Relaxed structures: CaAgTeF

A uniaxial stress strained CaAgTeF along [001]. Positive strain is tensile. Indices refer to the conventional cell of the ordered crystal (P4/nmm). The atoms and the rest of the lattice relaxed, so that the only stress is the imposed one.

CaAgTeF (P4/nmm), relaxed in HSE06 (VASP):
{"group": "P4/nmm", "origin": 2, "cell": {"a": 4.174, "c": 9.656}, "sites": [["Ag", "2a", 0.25, 0.75, 0], ["Ca", "2c", 0.25, 0.25, 0.6261], ["F", "2b", 0.25, 0.75, 0.5], ["Te", "2c", 0.25, 0.25, 0.2079]]}

CaAgTeF (P4/nmm), -1% uniaxial strain along [001], relaxed in HSE06 (VASP):
{"group": "P4/nmm", "origin": 2, "cell": {"a": 4.187, "c": 9.559}, "sites": [["Ag", "2a", 0.25, 0.75, 0], ["Ca", "2c", 0.25, 0.25, 0.6261], ["F", "2b", 0.25, 0.75, 0.5], ["Te", "2c", 0.25, 0.25, 0.2084]]}

CaAgTeF (P4/nmm), -1% uniaxial strain along [001], relaxed in PBEsol (GPAW):
{"group": "P4/nmm", "origin": 2, "cell": {"a": 4.128, "c": 9.387}, "sites": [["Ag", "2a", 0.25, 0.75, 0], ["Ca", "2c", 0.25, 0.25, 0.6281], ["F", "2b", 0.25, 0.75, 0.5], ["Te", "2c", 0.25, 0.25, 0.2093]]}

CaAgTeF (P4/nmm), -1% uniaxial strain along [001], relaxed in r2SCAN (VASP):
{"group": "P4/nmm", "origin": 2, "cell": {"a": 4.167, "c": 9.576}, "sites": [["Ag", "2a", 0.25, 0.75, 0], ["Ca", "2c", 0.25, 0.25, 0.6257], ["F", "2b", 0.25, 0.75, 0.5], ["Te", "2c", 0.25, 0.25, 0.2101]]}

CaAgTeF (P4/nmm), -0.5% uniaxial strain along [001], relaxed in HSE06 (VASP):
{"group": "P4/nmm", "origin": 2, "cell": {"a": 4.181, "c": 9.607}, "sites": [["Ag", "2a", 0.25, 0.75, 0], ["Ca", "2c", 0.25, 0.25, 0.6261], ["F", "2b", 0.25, 0.75, 0.5], ["Te", "2c", 0.25, 0.25, 0.2082]]}

CaAgTeF (P4/nmm), -0.5% uniaxial strain along [001], relaxed in PBEsol (GPAW):
{"group": "P4/nmm", "origin": 2, "cell": {"a": 4.121, "c": 9.435}, "sites": [["Ag", "2a", 0.25, 0.75, 0], ["Ca", "2c", 0.25, 0.25, 0.6281], ["F", "2b", 0.25, 0.75, 0.5], ["Te", "2c", 0.25, 0.25, 0.209]]}

CaAgTeF (P4/nmm), -0.5% uniaxial strain along [001], relaxed in r2SCAN (VASP):
{"group": "P4/nmm", "origin": 2, "cell": {"a": 4.16, "c": 9.624}, "sites": [["Ag", "2a", 0.25, 0.75, 0], ["Ca", "2c", 0.25, 0.25, 0.6257], ["F", "2b", 0.25, 0.75, 0.5], ["Te", "2c", 0.25, 0.25, 0.2099]]}

CaAgTeF (P4/nmm), +0.5% uniaxial strain along [001], relaxed in HSE06 (VASP):
{"group": "P4/nmm", "origin": 2, "cell": {"a": 4.168, "c": 9.704}, "sites": [["Ag", "2a", 0.25, 0.75, 0], ["Ca", "2c", 0.25, 0.25, 0.6262], ["F", "2b", 0.25, 0.75, 0.5], ["Te", "2c", 0.25, 0.25, 0.2077]]}

CaAgTeF (P4/nmm), +0.5% uniaxial strain along [001], relaxed in PBEsol (GPAW):
{"group": "P4/nmm", "origin": 2, "cell": {"a": 4.108, "c": 9.53}, "sites": [["Ag", "2a", 0.25, 0.75, 0], ["Ca", "2c", 0.25, 0.25, 0.628], ["F", "2b", 0.25, 0.75, 0.5], ["Te", "2c", 0.25, 0.25, 0.2085]]}

CaAgTeF (P4/nmm), +0.5% uniaxial strain along [001], relaxed in r2SCAN (VASP):
{"group": "P4/nmm", "origin": 2, "cell": {"a": 4.147, "c": 9.721}, "sites": [["Ag", "2a", 0.25, 0.75, 0], ["Ca", "2c", 0.25, 0.25, 0.6257], ["F", "2b", 0.25, 0.75, 0.5], ["Te", "2c", 0.25, 0.25, 0.2094]]}

CaAgTeF (P4/nmm), +1% uniaxial strain along [001], relaxed in HSE06 (VASP):
{"group": "P4/nmm", "origin": 2, "cell": {"a": 4.162, "c": 9.752}, "sites": [["Ag", "2a", 0.25, 0.75, 0], ["Ca", "2c", 0.25, 0.25, 0.6262], ["F", "2b", 0.25, 0.75, 0.5], ["Te", "2c", 0.25, 0.25, 0.2074]]}

CaAgTeF (P4/nmm), +1% uniaxial strain along [001], relaxed in PBEsol (GPAW):
{"group": "P4/nmm", "origin": 2, "cell": {"a": 4.102, "c": 9.577}, "sites": [["Ag", "2a", 0.25, 0.75, 0], ["Ca", "2c", 0.25, 0.25, 0.6279], ["F", "2b", 0.25, 0.75, 0.5], ["Te", "2c", 0.25, 0.25, 0.2082]]}

CaAgTeF (P4/nmm), +1% uniaxial strain along [001], relaxed in r2SCAN (VASP):
{"group": "P4/nmm", "origin": 2, "cell": {"a": 4.141, "c": 9.769}, "sites": [["Ag", "2a", 0.25, 0.75, 0], ["Ca", "2c", 0.25, 0.25, 0.6257], ["F", "2b", 0.25, 0.75, 0.5], ["Te", "2c", 0.25, 0.25, 0.2091]]}

CaAgTeF (P4/nmm), +1% uniaxial strain along [001], other dimensions held, relaxed in HSE06 (VASP):
{"group": "P4/nmm", "origin": 2, "cell": {"a": 4.174, "c": 9.752}, "sites": [["Ag", "2a", 0.25, 0.75, 0], ["Ca", "2c", 0.25, 0.25, 0.6259], ["F", "2b", 0.25, 0.75, 0.5], ["Te", "2c", 0.25, 0.25, 0.2072]]}

CaAgTeF (P4/nmm), +1% uniaxial strain along [001], other dimensions held, relaxed in PBEsol (GPAW):
{"group": "P4/nmm", "origin": 2, "cell": {"a": 4.115, "c": 9.577}, "sites": [["Ag", "2a", 0.25, 0.75, 0], ["Ca", "2c", 0.25, 0.25, 0.6277], ["F", "2b", 0.25, 0.75, 0.5], ["Te", "2c", 0.25, 0.25, 0.2079]]}

CaAgTeF (P4/nmm), +1% uniaxial strain along [001], other dimensions held, relaxed in r2SCAN (VASP):
{"group": "P4/nmm", "origin": 2, "cell": {"a": 4.154, "c": 9.769}, "sites": [["Ag", "2a", 0.25, 0.75, 0], ["Ca", "2c", 0.25, 0.25, 0.6254], ["F", "2b", 0.25, 0.75, 0.5], ["Te", "2c", 0.25, 0.25, 0.2089]]}
